InSnBi (Cm)

The starting structure is a calculated one from the Alexandria database (agm003601753).

Method
VASP relaxed the cell in PBEsol, with PBE PAW potentials (In_d, Sn_d, Bi_d), a 450 eV cutoff, Gaussian smearing of 0.1 eV. That geometry also served for the hybrid HSE06 (VASP). A copy was also relaxed with the machine-learned potential PET-OMat-S.

Computing times, on virtual CPUs of a shared Intel Xeon server
Method | k-points | One run
PBEsol (VASP) | 10×10×6 | not given
r2SCAN (GPAW) | 10×10×6 | 5.3 min on 6 CPUs
OFR2 (VASP) | 10×10×6 | not given
HSE06 (VASP) | 8×8×6 | not given
RPA@r2SCAN (VASP) | n/a | not given
PET-OMat-S | n/a | under 1 s on 1 CPU
One run is the wall time to compute the 3-atom cell from scratch, at fixed geometry with those k-points, plus any analysis of its bands, orbitals and charges, which differs between methods. HSE06 (VASP) takes its exact exchange from every second k-point along each axis. The RPA's time for a cell covers about twenty starts of its program, on the primitive cell and several k-meshes, which count as one run.

The relaxed crystal lies within 0.1 Å of the higher symmetry R3m. In a test of crystals so near a higher symmetry, about one in twenty had stopped over 1 meV per atom short of its minimum. The Fermi velocity is from interpolated bands, which at times puts it 10 to 20% too low. HSE06 tends to make a metal's bands too wide and its moments too large, so a GGA is often nearer to measurement. The density of states is a broadened average over interpolated bands, and can be 20% or more from the value at the Fermi level itself.

Structure
The crystal is monoclinic (Cm). Its primitive cell in POSCAR format:
InSnBi
1.0
3.6842 -2.1093 -0.0086
3.6842 2.1093 -0.0086
-2.394 0 5.858
In Sn Bi
1 1 1
Direct
0.0001 0.0001 0
0.7784 0.7784 0.3301
0.215 0.215 0.6473

Stability
At 0 K, PET-OMat-S finds no imaginary vibration in a supercell of 24 atoms. In PBEsol it is unstable against its elements. The RPA's numerical error is about 5 meV per atom in a crystal with a clear gap and 15 in one without, or at times three times that, so it doesn't resolve smaller differences. In RPA@r2SCAN (VASP), at the PBEsol geometry and so with some strain energy, this crystal's formation energy from the elements is 0.100 eV/atom.

Properties
Property | PBEsol | HSE06 | PET-OMat-S
Formation energy (eV/atom) | 0.063 | n/a | 0.064
Volume per atom (Å³) | 30.32 | n/a | 33.77
Bulk modulus (GPa) | n/a | n/a | 23
Density of states at E_F (states/eV per atom) | 0.51 | 0.42 | n/a
Mean Fermi velocity (10⁵ m/s) | 8.3 | 9.4 | n/a

It has no band gap in PBEsol. It has none in HSE06 either.